Crystal record: Cu2CdSnSe4 (Pmm2)

This crystal was derived from Cu2CdSnSe4 (I-42m) by rearranging the Cd and Sn atoms into a pattern of space group Pmm2.

r2SCAN: meta-GGA DFT (VASP), gave the structure
PBEsol: plane-wave DFT (VASP), relaxed for itself
PET-OMat-S: machine-learned potential, relaxed for itself

Computing times, on virtual CPUs of a shared Intel Xeon server
Method | k-points | One run
r2SCAN (VASP) | 8×4×6 | not given
r2SCAN (GPAW) | 8×4×6 | 2.3 min on 8 CPUs
PBEsol (VASP) | 8×4×6 | not given
revTPSS (VASP) | 8×4×6 | not given
TM (VASP) | 8×4×6 | not given
HSE06 (VASP) | 8×4×6 | not given
PET-OMat-S | n/a | under 1 s on 1 CPU
One run is the wall time to compute the 8-atom cell from scratch, at fixed geometry with those k-points, plus any analysis of its bands, orbitals and charges, which differs between methods. HSE06 (VASP) takes its exact exchange from every second k-point along each axis.

The density of states is a broadened average over interpolated bands, and can be 20% or more from the value at the Fermi level itself. The k-mesh alone can make changes of about 3% in the density of states, so its trend here is hardly resolved.

The crystal is orthorhombic (Pmm2). Its primitive cell in POSCAR format:
Cu2CdSnSe4
1.0
0 0 -4.1654
0 8.2714 0
5.7396 0 0
Cu Se Cd Sn
2 4 1 1
Direct
0.5 0.2503 0.501
0.5 0.7497 0.501
0.5 0 0.2922
0.5 0.5 0.2724
0 0.2513 0.7159
0 0.7487 0.7159
0 0 0.02
0 0.5 0.9817

At 0 K, PET-OMat-S finds no imaginary vibration in a supercell of 32 atoms.

Formation energy (eV/atom): r2SCAN gives −0.421, PBEsol gives −0.314, PET-OMat-S gives −0.344
Volume per atom (Å³): r2SCAN gives 24.72, PBEsol gives 24.20, PET-OMat-S gives 25.47
Bulk modulus (GPa): PET-OMat-S gives 52
Density of states at E_F (states/eV per atom): r2SCAN gives 0.07, PBEsol gives 0.10

It has no band gap in r2SCAN, and the states at the Fermi level are mainly Cu d and Se p.

A sample of this composition has been made, with a cell that fits I-42m (Wang et al., 2015).